Crystal record: Ga3B2P2Sb3 (I-4m2)

This crystal was derived from Ga3Al2As2Sb3 (I-4m2; itself made from GaSb by substitution) by replacing As by P, then replacing Al by B.

We optimised the atoms and lattice with plane-wave r2SCAN in VASP, keeping the symmetry. For comparison we relaxed it with PBEsol (VASP) and the machine-learned potential SevenNet-l3i5.

Computing times, on virtual CPUs of a shared Intel Xeon server
Method | k-points | One run
r2SCAN (VASP) | 7×7×7 | 3.6 min on 2 CPUs
PBEsol (VASP) | 7×7×7 | 3.5 min on 1 CPU
rMS-RPBEl (VASP) | 7×7×7 | 4 min on 2 CPUs
SCAN (VASP) | 7×7×7 | 10 min on 2 CPUs
HSE06 (VASP) | 8×8×8 | 70 min on 16 CPUs
SevenNet-l3i5 | n/a | under 1 s on 1 CPU
One run is the wall time to compute the 10-atom cell from scratch, at fixed geometry with those k-points, plus any analysis of its bands, orbitals and charges, which differs between methods. HSE06 (VASP) takes its exact exchange from every second k-point along each axis.

The formation energy's elemental references include orthorhombic P. The density of states is a broadened average over interpolated bands, and can be 20% or more from the value at the Fermi level itself.

The crystal is tetragonal (I-4m2). Its primitive cell in POSCAR format:
Ga3B2P2Sb3
1.0
-2.7282 0 -2.7282
2.7282 0 -2.7282
-2.7282 -14.1166 0
B Ga P Sb
2 3 2 3
Direct
0.605 0.395 0.7899
0.395 0.605 0.2101
0 0 0
0.8094 0.1906 0.3811
0.1906 0.8094 0.6189
0.8578 0.6422 0.2843
0.6422 0.8578 0.7157
0.0594 0.4406 0.8811
0.4406 0.0594 0.1189
0.25 0.25 0.5

At 0 K, SevenNet-l3i5 finds no imaginary vibration in a supercell of 40 atoms. In r2SCAN it is unstable against its elements.

Formation energy (eV/atom): r2SCAN gives 0.085, PBEsol gives 0.151, SevenNet-l3i5 gives 0.068
Volume per atom (Å³): r2SCAN gives 21.01, PBEsol gives 20.67, SevenNet-l3i5 gives 20.65
Bulk modulus (GPa): SevenNet-l3i5 gives 50
Density of states at E_F (states/eV per atom): r2SCAN gives 0.06, PBEsol gives 0.15

It has no band gap in r2SCAN.